Relaxed structures: Zn2GeS4

Superlattices of Zn2GeS4 and Zn2GeSe4 were built with (001) interfaces. Each has n planes of S and then n of Se, and n was varied. Indices refer to the conventional cell of the ordered crystal (I-42m). Each stands free: its atoms and lattice relaxed, so the two kinds of layer share one in-plane lattice. The two pure crystals are given unstrained, in the same structure.

Zn2GeSe2S2 (Fmm2), 3 + 3 superlattice, relaxed in LDA (Quantum ESPRESSO):
{"group": "Fmm2", "cell": {"a": 7.619, "b": 7.692, "c": 30.476}, "sites": [["Ge", "4a", 0, 0, 0.1617], ["Ge", "4a", 0, 0, 0.502], ["Ge", "4a", 0, 0, 0.8351], ["S", "8c", 0, 0.2468, 0.1235], ["S", "8c", 0, 0.2498, 0.4654], ["S", "8d", 0.2499, 0, 0.0391], ["Se", "8c", 0, 0.2349, 0.2954], ["Se", "8d", 0.2315, 0, 0.7002], ["Se", "8d", 0.2354, 0, 0.3756], ["Zn", "8b", 0.25, 0.25, 0.081], ["Zn", "8b", 0.25, 0.25, 0.2475], ["Zn", "8b", 0.25, 0.25, 0.423]]}

Zn2GeSe4 (I-42m), relaxed in LDA (Quantum ESPRESSO):
{"group": "I-42m", "cell": {"a": 5.521, "c": 10.46}, "sites": [["Ge", "2b", 0, 0, 0.5], ["Se", "8i", 0.2385, 0.2385, 0.8854], ["Zn", "4d", 0, 0.5, 0.25]]}
